Relaxed structures: Na2NiTiO4

Biaxial strain was applied to Na2NiTiO4 in the (100) plane. Positive strain is tensile. Indices refer to the conventional cell of the ordered crystal (P2/m). The atoms and the rest of the lattice relaxed, so that the only stress is the imposed one.

Na2NiTiO4 (P2/m), -0.75% biaxial strain in the (100) plane, spin-polarized, relaxed in PBE (GPAW):
{"group": "P2/m", "cell": {"a": 5.252, "b": 3.019, "c": 5.634, "beta": 107.96}, "sites": [["Na", "1b", 0, 0.5, 0], ["Na", "1d", 0.5, 0, 0], ["Ni", "1c", 0, 0, 0.5], ["O", "2m", 0.2834, 0, 0.2953], ["O", "2n", 0.2504, 0.5, 0.6989], ["Ti", "1h", 0.5, 0.5, 0.5]]}

Na2NiTiO4 (P2/m), +0.75% biaxial strain in the (100) plane, spin-polarized, relaxed in PBE (GPAW):
{"group": "P2/m", "cell": {"a": 5.214, "b": 3.064, "c": 5.719, "beta": 108.59}, "sites": [["Na", "1b", 0, 0.5, 0], ["Na", "1d", 0.5, 0, 0], ["Ni", "1c", 0, 0, 0.5], ["O", "2m", 0.2816, 0, 0.2968], ["O", "2n", 0.2522, 0.5, 0.6972], ["Ti", "1h", 0.5, 0.5, 0.5]]}

Na2NiTiO4 (P2/m), +1.5% biaxial strain in the (100) plane, spin-polarized, relaxed in PBE (GPAW):
{"group": "P2/m", "cell": {"a": 5.196, "b": 3.087, "c": 5.762, "beta": 108.93}, "sites": [["Na", "1b", 0, 0.5, 0], ["Na", "1d", 0.5, 0, 0], ["Ni", "1c", 0, 0, 0.5], ["O", "2m", 0.2805, 0, 0.2975], ["O", "2n", 0.2533, 0.5, 0.6964], ["Ti", "1h", 0.5, 0.5, 0.5]]}

Na2NiTiO4 (P2/m), +1.5% biaxial strain in the (100) plane, other dimensions held, spin-polarized, relaxed in PBE (GPAW):
{"group": "P2/m", "cell": {"a": 5.239, "b": 3.087, "c": 5.762, "beta": 108.46}, "sites": [["Na", "1b", 0, 0.5, 0], ["Na", "1d", 0.5, 0, 0], ["Ni", "1c", 0, 0, 0.5], ["O", "2m", 0.2828, 0, 0.2984], ["O", "2n", 0.2522, 0.5, 0.6953], ["Ti", "1h", 0.5, 0.5, 0.5]]}
